Relaxed structures: SnO2

One point defect at a time was put into SnO2: O vacancy; H interstitial; F interstitial. The perfect cell has 24 atoms. Its lattice was held, and the atoms relaxed.

A neutral O vacancy in SnO2 (P42/mnm), 24-atom cell, relaxed in PBE (GPAW):
{"group": "Imm2", "cell": {"a": 6.811, "b": 12.919, "c": 6.811}, "sites": [["O", "2a", 0, 0, 0.3057], ["O", "2a", 0, 0, 0.6919], ["O", "2b", 0, 0.5, 0.302], ["O", "4d", 0, 0.2475, 0.6958], ["O", "4d", 0, 0.2539, 0.3094], ["O", "8e", 0.1928, 0.1242, 0.0059], ["O", "8e", 0.1935, 0.3752, 0.9895], ["Sn", "2a", 0, 0, 0.9981], ["Sn", "2b", 0, 0.5, 0.9995], ["Sn", "4d", 0, 0.1255, 0.497], ["Sn", "4d", 0, 0.2498, 0.0027], ["Sn", "4d", 0, 0.3779, 0.509]]}

A neutral H interstitial in SnO2 (P42/mnm), 24-atom cell, relaxed in PBE (GPAW):
25
Lattice="-4.8164 0 -4.8164 -4.8164 0 4.8164 4.8164 6.4595 0" pbc="T T T"
O -3.909 1.621 -4.015
O -6.247 0.015 -3.277
O -1.41 3.218 -3.302
Sn -2.486 1.621 -2.565
Sn -2.4 4.851 -2.394
O -3.399 0.021 -1.564
O -3.399 3.22 -1.564
O -5.791 1.621 -0.853
O -0.979 4.868 -0.884
O -1.23 1.621 -0.766
H -2.022 1.621 -0.147
Sn -4.79 0.019 -0.006
Sn -4.79 3.222 -0.006
Sn 0.006 3.312 0.042
Sn -4.811 6.389 0.042
O -3.691 1.621 0.811
O -3.819 4.814 0.907
O 0.997 4.886 0.907
O -6.226 0.023 1.515
O -1.431 3.226 1.539
Sn -2.4 4.85 2.423
Sn -2.413 1.621 2.489
O -3.431 0.013 3.315
O -3.431 3.228 3.315
O -0.979 4.833 3.932

A neutral F interstitial in SnO2 (P42/mnm), 24-atom cell, spin-polarized, relaxed in PBE (GPAW):
{"group": "C2/m", "cell": {"a": 9.633, "b": 12.919, "c": 6.811, "beta": 135.0}, "sites": [["F", "2c", 0, 0, 0.5], ["O", "4i", 0.1969, 0.5, 0.2577], ["O", "4i", 0.2497, 0.5, 0.6931], ["O", "8j", 0.0542, 0.1278, 0.8272], ["O", "8j", 0.0609, 0.3748, 0.8016], ["O", "8j", 0.2427, 0.2454, 0.686], ["Sn", "4e", 0.25, 0.25, 0], ["Sn", "4i", 0.2422, 0, 0.9914], ["Sn", "8j", 0.2461, 0.3738, 0.5048]]}
